Relaxed structures: Ba3Sr

Films of Ba3Sr with (100) faces were cut to different thicknesses. Each has the bulk's composition, and bare surfaces. The in-plane lattice was held at the bulk's, and all atoms relaxed.

Ba3Sr (C2/m), relaxed in r2SCAN:
{"group": "C2/m", "cell": {"a": 9.025, "b": 9.023, "c": 13.502, "beta": 109.51}, "sites": [["Ba", "4e", 0.25, 0.25, 0], ["Ba", "4h", 0, 0.25, 0.5], ["Ba", "4i", 0.1246, 0, 0.2492], ["Sr", "4i", 0.1257, 0.5, 0.2514]]}

Ba3Sr (started in C2/m), relaxed in PBEsol (doubtful: it relaxed to a cell whose proportions differ from the given one's by over 8%):
{"group": "I4/mmm", "cell": {"a": 6.126, "c": 24.41}, "sites": [["Ba", "4c", 0, 0.5, 0], ["Ba", "4d", 0, 0.5, 0.25], ["Ba", "4e", 0, 0, 0.1251], ["Sr", "4e", 0, 0, 0.3747]]}

The (100) surface of Ba3Sr (C2/m), 6.1 Å film, relaxed in r2SCAN:
16
Lattice="6.3833 0.0019 0 -0.0023 25.439 0 0 0 16.0628" pbc="T T F"
Ba 3.191 9.443 6.146
Ba 0 12.722 6.054
Ba 3.191 16.001 6.146
Ba 0 6.145 6.42
Ba -0.001 19.298 6.42
Ba 0.001 0.002 6.756
Sr 3.192 3.109 6.922
Sr 3.19 22.335 6.922
Sr 0 9.615 9.141
Sr -0.001 15.828 9.141
Ba 3.191 12.722 9.307
Ba 3.192 6.579 9.643
Ba 3.191 18.866 9.643
Ba 0 3.281 9.917
Ba -0.001 22.162 9.917
Ba 3.192 0.003 10.009

The (100) surface of Ba3Sr (C2/m), 6.1 Å film, relaxed in PBEsol:
16
Lattice="6.1245 0.0015 0 -0.0034 24.4257 0 0 0 16.0628" pbc="T T F"
Ba -0.001 12.215 6.097
Ba 3.062 9.058 6.194
Ba 3.061 15.374 6.194
Ba 0 5.906 6.467
Ba -0.002 18.524 6.467
Ba 0.001 0.001 6.808
Sr 3.063 2.979 6.93
Sr 3.06 21.452 6.929
Sr -0.001 9.239 9.133
Sr -0.001 15.191 9.133
Ba 3.061 12.216 9.254
Ba 3.062 6.312 9.596
Ba 3.06 18.119 9.596
Ba 0 3.159 9.869
Ba -0.002 21.269 9.869
Ba 3.063 0.002 9.965

The (100) surface of Ba3Sr (C2/m), 9.2 Å film, relaxed in r2SCAN:
24
Lattice="6.3833 0.0019 0 -0.0023 25.439 0 0 0 19.1249" pbc="T T F"
Ba 0.001 0.003 6.229
Ba 0 6.273 6.343
Ba -0.001 19.171 6.341
Ba 3.192 9.531 6.433
Ba 3.191 15.914 6.432
Sr 3.192 3.155 6.471
Ba 0 12.721 6.451
Sr 3.19 22.291 6.47
Ba 3.193 0.003 9.562
Ba 0.001 3.075 9.563
Ba 3.192 6.245 9.563
Sr 0 9.454 9.563
Ba 3.191 12.723 9.562
Sr -0.001 15.99 9.562
Ba 3.191 19.2 9.561
Ba -0.001 22.369 9.562
Sr 3.192 3.154 12.655
Ba 3.192 9.532 12.693
Ba 0 12.723 12.674
Ba 3.191 15.914 12.692
Sr 3.191 22.29 12.654
Ba 0 6.273 12.784
Ba -0.001 19.171 12.782
Ba 0.001 0.002 12.896

The (100) surface of Ba3Sr (C2/m), 9.2 Å film, relaxed in PBEsol:
24
Lattice="6.1245 0.0015 0 -0.0034 24.4257 0 0 0 19.1249" pbc="T T F"
Ba 0.001 0.003 6.375
Ba -0.002 18.401 6.449
Ba 0 6.03 6.451
Ba 3.062 9.148 6.541
Ba -0.001 12.215 6.543
Ba 3.061 15.283 6.539
Sr 3.063 3.034 6.595
Sr 3.06 21.399 6.594
Ba 3.063 0.003 9.562
Ba 0.001 2.987 9.563
Ba 3.062 6.016 9.564
Sr 0 9.096 9.563
Ba 3.061 12.216 9.562
Sr -0.001 15.335 9.562
Ba 3.061 18.416 9.561
Ba -0.002 21.443 9.562
Sr 3.063 3.033 12.531
Sr 3.06 21.398 12.53
Ba 3.062 9.149 12.586
Ba -0.001 12.216 12.582
Ba 3.061 15.284 12.584
Ba 0.001 0.002 12.75
Ba 0 6.03 12.676
Ba -0.002 18.401 12.674

The (100) surface of Ba3Sr (C2/m), 12.2 Å film, relaxed in r2SCAN:
32
Lattice="6.3833 0.0019 0 -0.0023 25.439 0 0 0 22.1871" pbc="T T F"
Ba 3.192 9.509 6.247
Ba 3.191 15.938 6.247
Ba 0.001 0.003 6.348
Ba 0.001 6.235 6.289
Ba 0 12.723 6.255
Ba 0 19.21 6.288
Sr 3.193 3.151 6.512
Sr 3.191 22.296 6.512
Sr 0 9.499 9.365
Ba 3.192 12.724 9.408
Sr 0 15.947 9.364
Ba 3.192 6.326 9.508
Ba 3.191 19.121 9.508
Ba 3.193 0.004 9.619
Ba 0.001 3.144 9.6
Ba -0.001 22.3 9.599
Ba 3.192 9.582 12.588
Ba 0 12.723 12.568
Ba 3.191 15.865 12.588
Ba 0.001 6.4 12.679
Ba -0.001 19.045 12.679
Ba 0.001 0.003 12.779
Sr 3.192 3.228 12.823
Sr 3.191 22.219 12.823
Sr 0 9.576 15.675
Sr 0 15.87 15.675
Ba 3.191 12.724 15.839
Ba 3.193 0.004 15.932
Ba 0.001 3.218 15.94
Ba 3.192 6.491 15.898
Ba 3.191 18.956 15.899
Ba -0.001 22.227 15.941

The (100) surface of Ba3Sr (C2/m), 12.2 Å film, relaxed in PBEsol:
32
Lattice="6.1245 0.0015 0 -0.0034 24.4257 0 0 0 22.1871" pbc="T T F"
Ba 3.062 9.132 6.433
Ba 0 12.216 6.43
Ba 3.061 15.301 6.433
Ba 0.001 0.003 6.502
Ba 0 6.005 6.464
Ba -0.001 18.427 6.464
Sr 3.063 3.029 6.668
Sr 3.061 21.404 6.668
Sr 0 9.139 9.467
Ba 3.062 12.217 9.501
Sr -0.001 15.293 9.467
Ba 0.001 3.033 9.639
Ba 3.063 6.082 9.574
Ba 3.061 18.351 9.574
Ba -0.002 21.398 9.639
Ba 3.063 0.003 9.651
Ba 3.062 9.187 12.548
Ba -0.001 12.216 12.536
Ba 3.061 15.247 12.548
Ba 0 6.137 12.613
Ba -0.001 18.294 12.613
Ba 0.001 0.003 12.686
Sr 3.063 3.081 12.72
Sr 3.06 21.352 12.72
Sr 0 9.191 15.519
Sr -0.001 15.241 15.519
Ba 3.062 6.215 15.723
Ba 3.062 12.217 15.685
Ba 3.061 18.218 15.723
Ba 3.063 0.004 15.757
Ba 0.001 3.088 15.754
Ba -0.002 21.344 15.754

The (100) surface of Ba3Sr (C2/m), 15.3 Å film, relaxed in r2SCAN:
40
Lattice="6.3833 0.0019 0 -0.0023 25.439 0 0 0 25.2493" pbc="T T F"
Ba 0.001 0.004 6.229
Ba 0.001 6.3 6.236
Ba 3.192 9.56 6.244
Ba 0 12.723 6.243
Ba 3.192 15.888 6.244
Ba 0 19.147 6.236
Sr 3.193 3.193 6.438
Sr 3.191 22.255 6.438
Sr 0.001 9.522 9.373
Ba 3.192 12.724 9.438
Sr 0 15.924 9.373
Ba 3.193 0.005 9.479
Ba 0.001 3.166 9.483
Ba 3.192 6.37 9.459
Ba 3.191 19.079 9.459
Ba -0.001 22.281 9.483
Ba 0.001 0.004 12.625
Sr 3.193 3.216 12.625
Ba 0.001 6.398 12.625
Ba 3.192 9.58 12.625
Ba 0 12.723 12.625
Ba 3.192 15.869 12.625
Ba 0 19.048 12.625
Sr 3.191 22.232 12.625
Ba 3.193 0.005 15.771
Ba 0.001 3.166 15.766
Ba 3.192 6.37 15.79
Ba 3.192 12.724 15.811
Ba 3.191 19.079 15.79
Ba -0.001 22.281 15.766
Sr 0.001 9.522 15.876
Sr 0 15.924 15.876
Sr 3.193 3.193 18.811
Sr 3.191 22.255 18.811
Ba 0.001 0.004 19.02
Ba 0.001 6.3 19.013
Ba 3.192 9.56 19.005
Ba 0 12.723 19.006
Ba 3.192 15.888 19.005
Ba 0 19.147 19.013

The (100) surface of Ba3Sr (C2/m), 15.3 Å film, relaxed in PBEsol:
40
Lattice="6.1245 0.0015 0 -0.0034 24.4257 0 0 0 25.2493" pbc="T T F"
Ba 0.001 0.004 6.466
Ba 0 6.048 6.47
Ba 3.062 9.165 6.489
Ba -0.001 12.216 6.489
Ba 3.061 15.269 6.489
Ba -0.001 18.385 6.469
Sr 3.063 3.056 6.653
Sr 3.06 21.378 6.653
Sr 0 9.141 9.528
Sr -0.001 15.292 9.528
Ba 3.063 0.004 9.593
Ba 0.001 3.047 9.597
Ba 3.063 6.1 9.584
Ba 3.062 12.217 9.58
Ba 3.061 18.334 9.584
Ba -0.002 21.386 9.596
Ba 0.001 0.004 12.625
Sr 3.063 3.062 12.625
Ba 0.001 6.112 12.625
Ba 3.062 9.166 12.625
Ba 0 12.216 12.625
Ba 3.061 15.268 12.624
Ba -0.001 18.321 12.624
Sr 3.061 21.372 12.624
Ba 3.064 0.004 15.656
Ba 0.001 3.047 15.653
Ba 3.063 6.1 15.666
Sr 0 9.141 15.721
Ba 3.062 12.217 15.669
Sr -0.001 15.292 15.721
Ba 3.061 18.334 15.665
Ba -0.002 21.386 15.653
Sr 3.063 3.056 18.597
Sr 3.061 21.378 18.596
Ba 0.001 0.003 18.783
Ba 0.001 6.048 18.78
Ba 3.063 9.165 18.76
Ba 0 12.217 18.76
Ba 3.062 15.269 18.76
Ba -0.001 18.385 18.78
